Crystal record: LiRbNa2Se2 (P4mm)

This crystal was derived from CsRbNa2Se2 (P4mm) by replacing Cs by Li.

Method
The geometry is from r2SCAN (VASP, 520 eV cutoff) under symmetry constraints. Single-point runs followed with the hybrid HSE06 (VASP). Values from PBEsol (VASP) and the machine-learned potential PET-OMat-S+D3(BJ) follow a separate relaxation.

Computing times, on virtual CPUs of a shared Intel Xeon server
Method | k-points | One run
r2SCAN (VASP) | 5×5×3 | not given
PBEsol (VASP) | 5×5×3 | not given
rSCAN (GPAW) | 5×5×3 | 65 s on 2 CPUs
HSE06 (VASP) | 3×3×2 | not given
PET-OMat-S+D3(BJ) | n/a | 2 s on 1 CPU
One run is the wall time to compute the 6-atom cell from scratch, at fixed geometry with those k-points, plus any analysis of its bands, orbitals and charges, which differs between methods.

A machine-learned potential finds that this structure, once disturbed, distorts and gains at least 123 meV per atom.

Structure
The crystal is tetragonal (P4mm). Its primitive cell in JSON:
{"lattice_angstrom": [[4.8184, 0.0, 0.0], [0.0, 4.8184, 0.0], [0.0, 0.0, 7.2253]], "species": ["Na", "Na", "Se", "Se", "Rb", "Li"], "fractional": [[0.5, 0.0, 0.6462], [0.0, 0.5, 0.6462], [0.0, 0.0, 0.3984], [0.5, 0.5, 0.8515], [0.5, 0.5, 0.2941], [0.0, 0.0, 0.0506]]}

Stability
At 0 K, PBEsol finds it unstable, with imaginary vibration at the zone centre (down to 94i cm⁻¹).

Properties
Property | r2SCAN | HSE06 | PBEsol | PET-OMat-S+D3(BJ)
Band gap (eV) | 2.31 | 2.58 | 1.66 | n/a
Formation energy (eV/atom) | −1.168 | n/a | −0.960 | −1.001
Volume per atom (Å³) | 27.96 | n/a | 27.34 | 26.75
Harmonic-mean electron mass (m_e) | 0.292 | n/a | 0.242 | n/a
Harmonic-mean hole mass (m_e) | 0.83 | n/a | 0.67 | n/a
Long-wavelength refractive index | n/a | n/a | 2.09 | n/a

In r2SCAN the gap is direct; the valence edge is mainly Se p; the conduction edge is mainly Se s and Na s.